Computed properties of Ag3RhCo6 (P3m1)

This crystal was modelled from Ir3RhCo6 (P3m1; itself made from Co by substitution) by replacing Ir by Ag.

How was it computed?
Our DFT code relaxed the cell in PBEsol, with our DFT code's soft PAW datasets, plane waves to 420 eV, Gaussian smearing of 0.1 eV. That geometry also served for r2SCAN (VASP). A copy was also relaxed with the hybrid HSE06 (our DFT code) and the machine-learned potential MACE-MPA-0.

Computing times, on virtual CPUs of a shared AMD EPYC server
Method | k-points | One run
PBEsol (our DFT code) | 13×13×2 | 55 s on 4 CPUs
r2SCAN (VASP) | 13×13×2 | not given
HSEsol (our DFT code) | 12×12×2 | 4.3 min on 16 CPUs
HSE06 (our DFT code) | 12×12×2 | 2 min on 16 CPUs
MACE-MPA-0 | n/a | under 1 s on 1 CPU
PBEsol+DMFT (w2dynamics) | 20×20×2 | not given
One run is the wall time to compute the 10-atom cell from scratch, at fixed geometry with those k-points, plus any analysis of its bands, orbitals and charges, which differs between methods. DMFT's k-points and times are for primitive cells, which can have fewer atoms, and one run covers its bands and all the iterations of its loop.

HSE06 tends to make a metal's bands too wide and its moments too large, so a GGA is often nearer to measurement. The density of states is a broadened average over interpolated bands, and can be 20% or more from the value at the Fermi level itself. The spins were started parallel, and another order may lie lower.

What does the calculation predict?
Property | Method and value
Formation energy (eV/atom) | PBEsol gives 0.290, MACE-MPA-0 gives 0.278
Spin moment per atom (μB) | PBEsol gives 1.03, HSE06 gives 1.34, r2SCAN gives 1.18
Volume per atom (Å³) | PBEsol gives 12.77, MACE-MPA-0 gives 13.59
Bulk modulus (GPa) | MACE-MPA-0 gives 152
Density of states at E_F (states/eV per atom) | PBEsol gives 0.98, HSE06 gives 0.32, r2SCAN gives 0.65

It has no band gap in PBEsol, and the states at the Fermi level are mainly Co d. It has none in HSEsol or HSE06 either. Dynamical mean-field theory (PBEsol+DMFT in w2dynamics; U = 7.3 eV and J = 0.88 eV on Co d; U = 4.5 eV and J = 0.67 eV on Rh d) describes the paramagnet at 600 K. Such results depend on U and J. The paramagnet is a metal whose quasiparticles are damped, so its mass enhancement is rough. It has a mass enhancement of 2.9 and unscreened d moments of up to 1.5 μB.

What is known of its stability?
At 0 K, MACE-MPA-0 finds no imaginary vibration at the zone centre. In PBEsol it is unstable against its elements.

Where are the atoms?
The crystal is trigonal (P3m1). Its primitive cell in extended XYZ format, in Å:
10
Lattice="2.6275 0 0 -1.3138 2.2755 0 0 0 21.3546" pbc="T T T"
Co 0 1.517 0.778
Co 0 1.517 5.306
Co 0 1.517 9.84
Co 1.314 0.759 11.693
Co 0 1.517 18.411
Co 1.314 0.759 20.271
Rh 0 1.517 13.716
Ag 1.314 0.759 3.051
Ag 1.314 0.759 7.562
Ag 1.314 0.759 16.145